Relaxed structures: Si11C

One point defect at a time was put into Si11C: Si vacancy (site 3 of 7); Si vacancy (site 7 of 7); Si interstitial. The perfect cell has 48 atoms. Its lattice was held, and the atoms relaxed.

Si11C (Pmm2), relaxed in PBEsol:
{"group": "Pmm2", "cell": {"a": 3.701, "b": 11.241, "c": 5.227}, "sites": [["C", "1d", 0.5, 0.5, 0.2382], ["Si", "1a", 0, 0, 0.7545], ["Si", "1b", 0, 0.5, 0.4294], ["Si", "1c", 0.5, 0, 0.0178], ["Si", "2g", 0, 0.1737, 0.517], ["Si", "2g", 0, 0.351, 0.745], ["Si", "2h", 0.5, 0.1801, 0.2502], ["Si", "2h", 0.5, 0.3628, 0.0178]]}

A neutral Si vacancy (site 3 of 7) in Si11C (Pmm2), 48-atom cell, relaxed in PBEsol:
47
Lattice="-7.4018 0 -5.2266 7.4018 0 -5.2266 0 -11.2406 0" pbc="T T T"
Si -1.834 -9.232 -9.116
Si -1.834 -2.013 -9.116
Si 1.757 -9.276 -9.045
Si 1.757 -1.968 -9.045
Si -0.011 -5.622 -8.219
Si -3.71 -9.327 -7.754
Si -3.71 -1.917 -7.754
Si -0.099 -9.431 -7.55
Si -0.099 -1.813 -7.55
Si 3.72 -7.359 -6.601
Si 3.72 -3.885 -6.601
Si -3.736 -7.33 -6.543
Si -0.017 -7.305 -6.548
Si -3.736 -3.915 -6.543
Si -0.017 -3.939 -6.548
Si -3.465 -0.002 -6.451
Si 3.543 -0.002 -6.519
Si -1.072 -0.002 -5.668
Si 1.515 -0.002 -5.221
Si -5.593 -7.197 -5.092
Si -1.862 -7.169 -5.128
Si 1.862 -7.189 -5.149
Si 5.543 -7.168 -5.129
Si -1.862 -4.076 -5.128
Si 1.862 -4.056 -5.149
Si 5.543 -4.076 -5.129
Si -5.593 -4.047 -5.092
Si -5.466 -0.002 -5.131
Si 5.482 -0.002 -5.146
Si -1.762 -9.327 -4.104
Si -1.762 -1.917 -4.104
C -5.59 -5.622 -3.971
C -1.87 -5.622 -3.967
C 1.877 -5.622 -4.008
C 5.54 -5.622 -3.968
Si 1.824 -9.252 -3.936
Si 1.824 -1.992 -3.936
Si -3.699 -5.622 -2.959
Si -0.002 -5.622 -2.991
Si 3.667 -5.622 -2.952
Si -3.642 -9.357 -2.637
Si -3.642 -1.888 -2.637
Si -0.029 -9.296 -2.545
Si -0.029 -1.949 -2.545
Si -0.014 -7.301 -1.337
Si -0.014 -3.943 -1.337
Si 0.013 -0.002 -1.277

A neutral Si vacancy (site 7 of 7) in Si11C (Pmm2), 48-atom cell, spin-polarized, relaxed in PBEsol:
{"group": "Amm2", "cell": {"a": 11.241, "b": 14.804, "c": 10.453}, "sites": [["C", "4e", 0.5, 0.119, 0.3772], ["C", "4e", 0.5, 0.1638, 0.8988], ["Si", "2a", 0, 0, 0.1249], ["Si", "2a", 0, 0, 0.6292], ["Si", "2b", 0.5, 0, 0.2819], ["Si", "4c", 0.1783, 0, 0.2363], ["Si", "4c", 0.1916, 0, 0.7402], ["Si", "4c", 0.3556, 0, 0.1175], ["Si", "4c", 0.3839, 0, 0.6296], ["Si", "4d", 0, 0.1224, 0.989], ["Si", "4d", 0, 0.1226, 0.4923], ["Si", "4d", 0, 0.2489, 0.1196], ["Si", "4e", 0.5, 0.2374, 0.2866], ["Si", "8f", 0.1715, 0.2497, 0.2427], ["Si", "8f", 0.1808, 0.123, 0.3752], ["Si", "8f", 0.1809, 0.1246, 0.874], ["Si", "8f", 0.349, 0.2485, 0.6312], ["Si", "8f", 0.3638, 0.1311, 0.9869], ["Si", "8f", 0.3649, 0.1231, 0.491]]}

A neutral Si vacancy (site 7 of 7) in Si11C (Pmm2), 48-atom cell, spin-polarized, relaxed in r2SCAN (doubtful):
{"group": "Amm2", "cell": {"a": 11.244, "b": 14.852, "c": 10.496}, "sites": [["C", "4e", 0.5, 0.1199, 0.3768], ["C", "4e", 0.5, 0.1647, 0.9023], ["Si", "2a", 0, 0, 0.1236], ["Si", "2a", 0, 0, 0.6278], ["Si", "2b", 0.5, 0, 0.2802], ["Si", "4c", 0.177, 0, 0.2371], ["Si", "4c", 0.1907, 0, 0.7413], ["Si", "4c", 0.3542, 0, 0.1182], ["Si", "4c", 0.3819, 0, 0.626], ["Si", "4d", 0, 0.1228, 0.4927], ["Si", "4d", 0, 0.1229, 0.9898], ["Si", "4d", 0, 0.2492, 0.1196], ["Si", "4e", 0.5, 0.2374, 0.2852], ["Si", "8f", 0.171, 0.2498, 0.2431], ["Si", "8f", 0.1799, 0.1232, 0.3741], ["Si", "8f", 0.1803, 0.1249, 0.8733], ["Si", "8f", 0.3479, 0.2479, 0.6309], ["Si", "8f", 0.3617, 0.1313, 0.9895], ["Si", "8f", 0.3639, 0.1233, 0.4903]]}

A neutral Si interstitial in Si11C (Pmm2), 48-atom cell, relaxed in PBEsol:
49
Lattice="-7.4018 0 -5.2266 7.4018 0 -5.2266 0 -11.2406 0" pbc="T T T"
Si 1.738 -9.278 -9.197
Si -1.892 -9.347 -9.099
Si 1.865 -2.032 -9.066
Si -1.845 -1.865 -9.119
C -1.009 -4.937 -9.04
Si 0.45 -5.493 -8.141
Si 3.607 -9.385 -7.885
Si -3.759 -9.3 -7.752
Si -0.039 -9.311 -7.73
Si 3.736 -2.087 -7.67
Si -3.672 -1.904 -7.722
Si -0.007 -1.927 -7.722
Si 3.537 -7.435 -6.673
Si -0.021 -7.262 -6.642
Si -3.693 -3.909 -6.565
Si 3.719 -0.049 -6.578
Si -3.698 -11.219 -6.461
Si -3.8 -7.33 -6.528
Si 0.114 -3.89 -6.491
Si -0.014 -0.005 -6.462
Si 3.821 -4.087 -6.386
Si 5.452 -7.654 -5.434
Si 1.896 -11.233 -5.189
Si 5.546 -11.222 -5.186
Si -1.873 -7.143 -5.195
Si -1.816 -4.106 -5.179
Si -5.583 -0.058 -5.151
Si -1.86 -11.234 -5.086
Si -5.576 -7.165 -5.054
Si 1.748 -7.178 -5.141
Si -5.484 -4.023 -5.111
Si 5.834 -3.781 -5.116
Si 1.881 -4.041 -5.037
Si 1.838 -9.232 -3.959
Si 4.974 -5.955 -4.04
C -5.314 -5.583 -3.959
C -1.879 -5.628 -3.991
C 1.528 -5.636 -3.974
Si -1.859 -9.181 -3.922
Si -1.873 -2.066 -3.933
Si 1.932 -1.963 -3.917
Si -3.597 -5.655 -2.961
Si -0.169 -5.619 -2.981
Si 3.072 -5.611 -2.829
Si 0.036 -1.912 -2.631
Si 0.02 -9.281 -2.543
Si 0.123 -3.873 -1.431
Si 0.021 -7.293 -1.334
Si -0.005 -0.014 -1.324

A neutral Si interstitial in Si11C (Pmm2), 48-atom cell, relaxed in r2SCAN:
49
Lattice="-7.426 0 -5.2481 7.426 0 -5.2481 0 -11.2439 0" pbc="T T T"
Si 1.759 -9.285 -9.222
Si -1.902 -9.361 -9.146
C -1.012 -4.947 -9.086
Si 1.871 -2.022 -9.113
Si -1.841 -1.873 -9.146
Si 0.435 -5.48 -8.163
Si 3.628 -9.386 -7.91
Si -3.765 -9.31 -7.787
Si -0.041 -9.306 -7.783
Si -3.686 -1.911 -7.77
Si 0.006 -1.916 -7.757
Si 3.749 -2.057 -7.725
Si 3.556 -7.44 -6.695
Si -0.021 -7.269 -6.664
Si -3.711 -3.906 -6.588
Si 3.726 -0.041 -6.589
Si -3.715 -11.233 -6.498
Si -0.01 -11.234 -6.5
Si -3.818 -7.345 -6.548
Si 0.118 -3.874 -6.511
Si 3.825 -4.048 -6.43
Si 5.46 -7.653 -5.443
Si 1.892 -11.237 -5.212
Si 5.563 -11.241 -5.207
Si -1.882 -7.154 -5.216
Si 1.753 -7.197 -5.164
Si -1.823 -4.095 -5.2
Si -5.599 -0.048 -5.183
Si -5.602 -7.179 -5.081
Si -5.504 -4.02 -5.135
Si 1.886 -4.035 -5.062
Si 5.845 -3.787 -5.129
Si -1.865 0.001 -5.135
Si 1.844 -9.247 -3.962
Si 5.011 -5.961 -4.045
C -5.348 -5.587 -3.974
C -1.88 -5.629 -4.01
C 1.555 -5.642 -3.986
Si -1.869 -9.203 -3.945
Si -1.867 -2.052 -3.944
Si 1.928 -1.961 -3.928
Si -3.616 -5.651 -2.961
Si -0.156 -5.622 -2.979
Si 3.11 -5.623 -2.838
Si 0.012 -9.296 -2.566
Si 0.038 -1.912 -2.632
Si 0.11 -3.868 -1.424
Si 0.005 -7.318 -1.34
Si -0.008 -0.012 -1.322
